Relaxed structures: Ca4AlSn3

In Ca4AlSn3, one Ca atom in 16 was replaced by Na, Sc or Zr. All runs used one cell of 32 atoms, in which the atoms and the lattice relaxed.

Ca4AlSn3 (C2/c), relaxed in r2SCAN:
{"group": "C2/c", "cell": {"a": 13.558, "b": 12.173, "c": 5.98, "beta": 116.12}, "sites": [["Al", "4e", 0, 0.5, 0.25], ["Ca", "8f", 0.0834, 0.2164, 0.0833], ["Ca", "8f", 0.2164, 0.0834, 0.7161], ["Sn", "4e", 0, 0, 0.25], ["Sn", "8f", 0.1464, 0.3536, 0.6468]]}

Ca4AlSn3 (C2/c), relaxed in PBEsol:
{"group": "C2/c", "cell": {"a": 13.422, "b": 12.053, "c": 5.919, "beta": 116.1}, "sites": [["Al", "4e", 0, 0.4999, 0.25], ["Ca", "8f", 0.0833, 0.217, 0.0832], ["Ca", "8f", 0.217, 0.0833, 0.7167], ["Sn", "4e", 0, 0, 0.25], ["Sn", "8f", 0.1477, 0.3523, 0.6482]]}

Ca4AlSn3 (C2/c), relaxed in r2SCAN+D3(BJ)-ATM:
{"group": "C2/c", "cell": {"a": 13.476, "b": 12.099, "c": 5.945, "beta": 116.12}, "sites": [["Al", "4e", 0, 0.5, 0.25], ["Ca", "8f", 0.0837, 0.2168, 0.0836], ["Ca", "8f", 0.2168, 0.0837, 0.7165], ["Sn", "4e", 0, 0, 0.25], ["Sn", "8f", 0.1467, 0.3533, 0.647]]}

Ca4AlSn3 (C2/c), relaxed in HSE06:
{"group": "C2/c", "cell": {"a": 13.6, "b": 12.217, "c": 5.991, "beta": 116.07}, "sites": [["Al", "4e", 0, 0.4999, 0.25], ["Ca", "8f", 0.083, 0.216, 0.0829], ["Ca", "8f", 0.216, 0.083, 0.7156], ["Sn", "4e", 0, 0, 0.25], ["Sn", "8f", 0.1459, 0.3541, 0.6461]]}

Ca4AlSn3 (C2/c), relaxed in HSE12:
{"group": "C2/c", "cell": {"a": 13.595, "b": 12.213, "c": 5.986, "beta": 116.06}, "sites": [["Al", "4e", 0, 0.4999, 0.25], ["Ca", "8f", 0.083, 0.2158, 0.0829], ["Ca", "8f", 0.2158, 0.083, 0.7155], ["Sn", "4e", 0, 0, 0.25], ["Sn", "8f", 0.1456, 0.3544, 0.6458]]}

Na substituting for Ca in Ca4AlSn3 (C2/c), 1 in 16, relaxed in r2SCAN:
32
Lattice="-6.069 -6.0767 -2.9858 6.0893 -6.0971 -2.9853 0.0005 -0.0003 11.9427" pbc="T T T"
Na 0.981 -9.589 -2.992
Sn -1.765 -7.829 -2.992
Ca 3.376 -7.19 -2.984
Al 0.021 -6.106 -1.478
Ca -0.958 -9.528 -0.064
Ca -3.447 -7.09 -0.006
Ca 3.465 -5.087 -0.009
Sn -1.726 -4.34 0.004
Ca 1.034 -2.634 0
Sn 1.789 -7.849 0.057
Sn 0.028 -12.166 1.49
Al 0.038 -6.075 1.503
Sn -0.036 -0.04 1.489
Ca -3.459 -5.047 2.943
Ca 1.014 -9.537 2.988
Sn -1.759 -7.841 2.995
Ca 3.456 -7.08 2.985
Sn 1.804 -4.286 2.997
Ca -0.998 -2.648 2.996
Al 0.02 -6.07 4.469
Sn -0.006 -0.017 4.471
Sn 1.787 -7.839 5.919
Ca -0.965 -9.541 6.033
Ca -3.427 -7.078 5.977
Ca 3.473 -5.067 5.981
Sn -1.759 -4.3 5.967
Ca 1.031 -2.624 5.971
Al 0.002 -6.098 7.455
Sn 6.073 -6.105 7.475
Sn 1.786 -4.334 8.946
Ca -0.996 -2.631 8.947
Ca -3.477 -5.043 9.001

Na substituting for Ca in Ca4AlSn3 (C2/c), 1 in 16, relaxed in PBEsol:
32
Lattice="-6.0093 -6.0203 -2.9544 6.029 -6.0404 -2.9536 0.0008 -0.001 11.818" pbc="T T T"
Na 0.977 -9.491 -2.959
Sn -1.763 -7.772 -2.959
Ca 3.333 -7.122 -2.953
Al 0.021 -6.047 -1.462
Ca -0.952 -9.433 -0.058
Ca -3.403 -7.027 -0.005
Ca 3.418 -5.039 -0.008
Sn -1.726 -4.281 0.005
Ca 1.026 -2.617 -0.001
Sn 1.79 -7.796 0.056
Al 0.038 -6.02 1.487
Sn -0.037 -0.041 1.473
Ca -3.414 -5.003 2.916
Ca 1.006 -9.444 2.957
Sn -1.757 -7.788 2.965
Ca 3.414 -7.016 2.955
Sn 1.804 -4.23 2.965
Ca -0.989 -2.632 2.964
Sn -6.001 -6.013 4.428
Al 0.018 -6.01 4.423
Sn -0.007 -0.019 4.424
Sn 1.787 -7.782 5.859
Ca -3.385 -7.016 5.915
Ca 3.431 -5.02 5.918
Sn -1.763 -4.241 5.903
Ca 1.021 -2.609 5.909
Ca -0.957 -9.445 5.967
Al 0 -6.035 7.376
Sn 6.013 -6.049 7.398
Ca -3.433 -4.997 8.904
Sn 1.787 -4.276 8.852
Ca -0.988 -2.613 8.855

Na substituting for Ca in Ca4AlSn3 (C2/c), 1 in 16, relaxed in HSE06:
32
Lattice="-6.0885 -6.0964 -2.9907 6.1094 -6.1176 -2.9901 0.0006 -0.0009 11.9636" pbc="T T T"
Na 0.982 -9.626 -2.997
Sn -1.764 -7.85 -2.997
Ca 3.394 -7.212 -2.989
Al 0.022 -6.13 -1.48
Ca -0.955 -9.565 -0.063
Ca -3.464 -7.111 -0.006
Ca 3.482 -5.108 -0.008
Sn -1.724 -4.364 0.005
Ca 1.033 -2.636 0.001
Sn 1.79 -7.869 0.061
Sn 0.027 -12.207 1.493
Al 0.042 -6.094 1.508
Sn -0.036 -0.038 1.492
Ca -3.477 -5.067 2.949
Ca 1.013 -9.575 2.994
Sn -1.758 -7.861 3.002
Ca 3.473 -7.099 2.99
Sn 1.807 -4.302 3.003
Ca -0.997 -2.651 3
Al 0.023 -6.088 4.475
Sn -0.006 -0.015 4.478
Sn 1.787 -7.859 5.927
Ca -0.964 -9.579 6.044
Ca -3.444 -7.097 5.988
Ca 3.491 -5.088 5.992
Sn -1.758 -4.321 5.976
Ca 1.029 -2.626 5.98
Al 0.001 -6.12 7.467
Sn 6.092 -6.127 7.488
Ca -3.495 -5.064 9.017
Sn 1.786 -4.356 8.961
Ca -0.996 -2.636 8.963

Na substituting for Ca in Ca4AlSn3 (C2/c), 1 in 16, relaxed in HSE12:
32
Lattice="-6.0857 -6.0932 -2.9895 6.1064 -6.1141 -2.9889 0.0005 -0.0011 11.9591" pbc="T T T"
Na 0.981 -9.624 -2.995
Sn -1.76 -7.842 -2.996
Ca 3.396 -7.207 -2.987
Al 0.022 -6.128 -1.48
Ca -0.954 -9.562 -0.063
Ca -3.465 -7.107 -0.006
Ca 3.483 -5.105 -0.008
Sn -1.719 -4.366 0.005
Ca 1.031 -2.633 0.001
Sn 1.784 -7.86 0.061
Sn 0.027 -12.2 1.493
Al 0.042 -6.091 1.509
Sn -0.036 -0.037 1.492
Ca -3.478 -5.064 2.948
Ca 1.012 -9.572 2.993
Sn -1.754 -7.852 3.001
Ca 3.474 -7.095 2.989
Sn 1.802 -4.303 3.002
Ca -0.996 -2.647 2.999
Al 0.024 -6.084 4.473
Sn -0.006 -0.015 4.476
Sn 1.782 -7.851 5.924
Ca -0.962 -9.576 6.042
Ca -3.445 -7.093 5.986
Ca 3.491 -5.086 5.989
Sn -1.753 -4.324 5.974
Ca 1.028 -2.622 5.978
Al 0.001 -6.118 7.464
Sn 6.089 -6.123 7.485
Ca -3.497 -5.062 9.014
Sn 1.781 -4.359 8.958
Ca -0.995 -2.633 8.96

Sc substituting for Ca in Ca4AlSn3 (C2/c), 1 in 16, relaxed in r2SCAN:
32
Lattice="-6.0182 -6.0389 -2.943 6.1047 -6.1019 -2.9908 -0.0465 -0.0037 11.875" pbc="T T T"
Sn 0.108 -12.088 -4.431
Ca 3.418 -7.081 -2.995
Sc 1.067 -9.628 -2.911
Sn -1.623 -7.897 -2.934
Sn 0.092 -12.093 -1.495
Al 0.093 -6.104 -1.429
Sn 1.888 -7.988 -0.178
Ca -0.947 -9.475 0
Ca -3.355 -7.058 0.022
Ca 3.42 -5.096 -0.028
Ca 0.981 -2.663 0.001
Sn -1.945 -4.139 0.057
Al -0.101 -6.003 1.384
Sn 0.057 -12.134 1.486
Ca 3.478 -7.128 2.929
Sn 1.771 -4.343 2.913
Ca 1.067 -9.516 2.976
Sn -1.748 -7.858 2.951
Ca -3.381 -5.047 2.995
Ca -1.003 -2.624 2.951
Sn 0.053 -12.131 4.473
Al 0.004 -6.095 4.45
Ca 3.434 -5.076 5.908
Ca 1.013 -2.623 5.945
Ca -0.978 -9.492 5.958
Sn 1.786 -7.882 6.001
Ca -3.42 -7.07 5.977
Sn -1.76 -4.289 5.962
Al 0.037 -6.061 7.452
Sn 1.762 -4.262 8.932
Ca -1.048 -2.605 8.918
Ca -3.406 -5.045 8.954

Sc substituting for Ca in Ca4AlSn3 (C2/c), 1 in 16, relaxed in PBEsol:
32
Lattice="-5.969 -5.9922 -2.9249 6.0221 -6.0306 -2.955 -0.0291 0.0021 11.7552" pbc="T T T"
Sn 0.078 -11.97 -4.397
Ca 3.36 -7.012 -2.955
Sc 1.035 -9.522 -2.915
Sn -1.639 -7.846 -2.918
Sn 0.066 -11.967 -1.486
Al 0.026 -5.983 -1.443
Sn 1.824 -7.872 -0.151
Ca -0.966 -9.383 -0.005
Ca -3.332 -7 0.014
Ca 3.375 -5.028 -0.023
Sn -1.909 -4.121 0.036
Ca 0.98 -2.633 0.001
Al -0.056 -5.993 1.399
Sn 0.032 -12.011 1.465
Ca 1.035 -9.405 2.94
Sn -1.763 -7.797 2.928
Ca 3.413 -7.042 2.911
Sn 1.764 -4.271 2.9
Ca -1 -2.596 2.926
Ca -3.348 -4.992 2.952
Sn 0.033 -12.012 4.417
Al 0.002 -6.04 4.414
Ca -0.981 -9.39 5.887
Ca -3.376 -7.001 5.893
Ca 3.376 -5.025 5.861
Sn -1.762 -4.226 5.89
Ca 1.002 -2.6 5.88
Sn 1.781 -7.836 5.96
Al 0.038 -5.998 7.371
Ca -3.347 -5.015 8.84
Sn 1.771 -4.196 8.828
Ca -1.022 -2.595 8.824

Sc substituting for Ca in Ca4AlSn3 (C2/c), 1 in 16, relaxed in HSE06:
32
Lattice="-6.0358 -6.0579 -2.945 6.1397 -6.1342 -3.0007 -0.0545 -0.0011 11.8934" pbc="T T T"
Sn 0.124 -12.134 -4.439
Ca 3.446 -7.1 -3.008
Sc 1.071 -9.672 -2.921
Sn -1.61 -7.924 -2.937
Sn 0.107 -12.14 -1.501
Al 0.125 -6.152 -1.419
Sn 1.926 -8.051 -0.212
Ca -0.93 -9.515 -0.003
Ca -3.365 -7.071 0.023
Ca 3.438 -5.136 -0.033
Ca 0.974 -2.672 0.003
Sn -1.974 -4.131 0.072
Al -0.126 -6 1.365
Sn 0.071 -12.182 1.485
Sn -1.741 -7.883 2.947
Ca 3.509 -7.161 2.925
Sn 1.773 -4.375 2.909
Ca 1.079 -9.561 2.978
Ca -3.393 -5.076 3.006
Ca -0.994 -2.629 2.959
Sn 0.063 -12.176 4.479
Al 0.011 -6.125 4.456
Ca 3.456 -5.105 5.905
Ca -0.974 -9.533 5.963
Sn 1.791 -7.91 6.012
Ca -3.438 -7.089 5.997
Sn -1.756 -4.314 5.978
Ca 1.014 -2.627 5.957
Al 0.041 -6.083 7.466
Ca -1.054 -2.603 8.932
Ca -3.426 -5.062 8.974
Sn 1.76 -4.284 8.952

Sc substituting for Ca in Ca4AlSn3 (C2/c), 1 in 16, relaxed in HSE12:
32
Lattice="-6.0263 -6.0478 -2.9421 6.1534 -6.1457 -3.0011 -0.0578 0.0038 11.8786" pbc="T T T"
Sn 0.144 -12.133 -4.437
Ca 3.461 -7.096 -3.008
Sc 1.091 -9.672 -2.91
Sn -1.59 -7.915 -2.932
Sn 0.13 -12.141 -1.503
Al 0.178 -6.204 -1.396
Sn 1.973 -8.09 -0.218
Ca -0.903 -9.506 -0.008
Ca -3.349 -7.056 0.015
Ca 3.442 -5.152 -0.032
Ca 0.967 -2.678 0.003
Sn -1.998 -4.098 0.063
Al -0.158 -5.953 1.338
Sn 0.094 -12.182 1.479
Sn -1.718 -7.87 2.93
Ca 3.529 -7.171 2.915
Sn 1.772 -4.387 2.898
Ca 1.1 -9.563 2.966
Ca -3.382 -5.078 3.001
Ca -0.986 -2.628 2.953
Al 0.024 -6.128 4.443
Sn 0.082 -12.168 4.468
Ca 3.469 -5.105 5.888
Ca -0.958 -9.527 5.953
Sn 1.795 -7.896 6
Ca -3.432 -7.081 5.995
Sn -1.741 -4.318 5.969
Ca 1.018 -2.624 5.951
Al 0.044 -6.075 7.458
Ca -1.057 -2.592 8.924
Ca -3.428 -5.044 8.962
Sn 1.753 -4.29 8.953

Zr substituting for Ca in Ca4AlSn3 (C2/c), 1 in 16, relaxed in r2SCAN:
32
Lattice="-6.041 -5.9997 -2.9523 6.1316 -6.0619 -3.0087 -0.055 0.0153 11.8908" pbc="T T T"
Sn 0.105 -11.941 -4.438
Sn -1.708 -7.866 -2.959
Ca 3.421 -6.995 -2.999
Zr 1.053 -9.398 -2.938
Al 0.388 -6.41 -1.678
Sn 0.1 -11.933 -1.519
Ca -0.966 -9.374 0.001
Sn 1.909 -7.933 -0.017
Ca -3.396 -6.982 0.019
Ca 3.438 -5.019 -0.029
Ca 0.921 -2.66 0.007
Sn -2.037 -4.05 0.081
Al -0.121 -5.976 1.268
Sn 0.048 -12.037 1.476
Sn -1.774 -7.78 2.932
Ca 3.507 -7.072 2.925
Sn 1.741 -4.321 2.903
Ca 1.053 -9.424 2.97
Ca -3.411 -4.995 3.018
Ca -1.007 -2.576 2.971
Sn 0.036 -12.03 4.467
Al -0.024 -6.041 4.461
Ca -1.001 -9.384 5.921
Ca 3.449 -5.015 5.893
Sn 1.812 -7.847 5.968
Ca -3.465 -7 5.991
Sn -1.768 -4.258 5.965
Ca 0.998 -2.598 5.963
Al 0.191 -6.18 7.501
Sn 1.753 -4.195 8.939
Ca -1.058 -2.587 8.933
Ca -3.44 -4.987 8.957

Zr substituting for Ca in Ca4AlSn3 (C2/c), 1 in 16, relaxed in PBEsol:
32
Lattice="-5.9662 -5.9627 -2.9172 6.0309 -6.0106 -2.9506 -0.0326 -0.0036 11.7428" pbc="T T T"
Sn 0.102 -11.891 -4.379
Zr 1.069 -9.436 -2.907
Sn -1.631 -7.833 -2.908
Ca 3.365 -6.953 -2.947
Sn 0.088 -11.886 -1.485
Al 0.052 -5.985 -1.45
Sn 1.84 -7.87 -0.175
Ca -0.96 -9.327 0.007
Ca -3.322 -6.969 0.022
Ca 3.377 -5.008 -0.018
Sn -1.959 -4.059 0.026
Ca 0.965 -2.64 -0.001
Al -0.085 -5.971 1.373
Sn 0.041 -11.964 1.471
Ca 1.04 -9.36 2.943
Sn -1.77 -7.774 2.929
Ca 3.432 -7.032 2.9
Sn 1.757 -4.278 2.895
Ca -0.998 -2.589 2.918
Ca -3.339 -4.973 2.966
Al -0.002 -6.036 4.431
Ca 3.378 -5.017 5.848
Ca -0.981 -9.345 5.878
Ca -3.381 -6.976 5.89
Sn -1.761 -4.214 5.888
Ca 1 -2.6 5.876
Sn 1.789 -7.843 6.001
Sn -5.988 -5.959 7.367
Al 0.083 -6.015 7.389
Ca -3.338 -5.006 8.827
Sn 1.774 -4.167 8.821
Ca -1.026 -2.593 8.818

Zr substituting for Ca in Ca4AlSn3 (C2/c), 1 in 16, relaxed in r2SCAN+D3(BJ)-ATM:
32
Lattice="-6.0044 -5.97 -2.9365 6.0838 -6.0262 -2.9826 -0.045 0.0133 11.811" pbc="T T T"
Sn 0.098 -11.884 -4.411
Ca 3.387 -6.957 -2.971
Zr 1.045 -9.355 -2.922
Sn -1.703 -7.828 -2.94
Al 0.313 -6.3 -1.617
Sn 0.095 -11.877 -1.507
Ca -0.969 -9.327 0.003
Sn 1.888 -7.89 -0.047
Ca -3.364 -6.956 0.01
Ca 3.408 -4.993 -0.022
Ca 0.928 -2.649 0.002
Sn -2.008 -4.04 0.065
Al -0.111 -5.948 1.282
Sn 0.044 -11.974 1.466
Ca 1.051 -9.37 2.948
Sn -1.763 -7.746 2.917
Ca 3.474 -7.039 2.911
Sn 1.74 -4.293 2.892
Ca -1 -2.573 2.947
Ca -3.377 -4.97 2.99
Sn 0.036 -11.968 4.436
Al -0.015 -6.013 4.435
Ca -0.998 -9.335 5.882
Sn 1.801 -7.811 5.945
Ca -3.43 -6.969 5.941
Ca 3.42 -4.989 5.861
Sn -1.754 -4.234 5.927
Ca 1.002 -2.59 5.919
Al 0.169 -6.127 7.45
Ca -3.4 -4.966 8.887
Sn 1.752 -4.169 8.877
Ca -1.047 -2.58 8.875

Zr substituting for Ca in Ca4AlSn3 (C2/c), 1 in 16, relaxed in HSE06:
32
Lattice="-6.0563 -6.0114 -2.9496 6.162 -6.0885 -3.0064 -0.0556 0.0053 11.9012" pbc="T T T"
Sn 0.121 -11.976 -4.427
Sn -1.677 -7.883 -2.952
Ca 3.449 -7.011 -2.992
Zr 1.074 -9.455 -2.913
Al 0.416 -6.444 -1.656
Sn 0.119 -11.971 -1.508
Ca -0.947 -9.409 0.019
Sn 1.941 -7.992 -0.016
Ca -3.398 -6.997 0.018
Ca 3.458 -5.051 -0.019
Ca 0.916 -2.67 0.007
Sn -2.068 -4.038 0.079
Al -0.121 -5.997 1.227
Sn 0.065 -12.08 1.489
Sn -1.771 -7.807 2.93
Ca 3.538 -7.106 2.928
Sn 1.739 -4.361 2.894
Ca 1.063 -9.459 2.988
Ca -3.413 -5.027 3.028
Ca -0.999 -2.584 2.971
Sn 0.053 -12.073 4.484
Al -0.013 -6.084 4.457
Ca -0.986 -9.424 5.943
Ca 3.472 -5.046 5.904
Sn 1.813 -7.866 6.01
Ca -3.478 -7.027 6.005
Sn -1.762 -4.286 5.974
Ca 1.002 -2.608 5.967
Al 0.168 -6.159 7.5
Ca -1.062 -2.589 8.942
Ca -3.453 -5.006 8.967
Sn 1.754 -4.227 8.962

Zr substituting for Ca in Ca4AlSn3 (C2/c), 1 in 16, relaxed in HSE12:
32
Lattice="-6.0697 -6.015 -2.9533 6.1448 -6.0492 -3.0342 -0.0788 -0.0058 11.9856" pbc="T T T"
Sn 0.095 -11.948 -4.444
Ca 3.509 -7.034 -3.071
Sn -1.697 -7.861 -2.985
Zr 1.088 -9.458 -2.923
Al 0.647 -6.689 -1.992
Sn 0.063 -11.935 -1.498
Ca -0.998 -9.387 0.029
Ca 3.447 -5.008 -0.048
Ca 0.931 -2.647 0.028
Ca -3.454 -6.999 0.075
Sn -2.012 -4.115 0.109
Sn 1.812 -7.839 0.162
Al -0.145 -5.984 1.386
Sn 0.009 -12.047 1.519
Sn -1.832 -7.782 3.006
Ca 3.485 -7.042 2.981
Sn 1.719 -4.294 2.961
Ca -1.051 -2.558 3.012
Ca 1.001 -9.428 3.056
Ca -3.482 -4.978 3.091
Al -0.04 -6.064 4.464
Ca -1.026 -9.413 6.011
Ca 3.443 -5.016 5.962
Sn -1.815 -4.264 5.988
Ca 0.964 -2.598 6.005
Sn 1.761 -7.828 6.053
Ca -3.513 -7.038 6.053
Al -0.001 -6.047 7.419
Sn -6.12 -6.003 7.563
Sn 1.711 -4.272 8.992
Ca -1.076 -2.605 9
Ca -3.476 -5.018 9.066
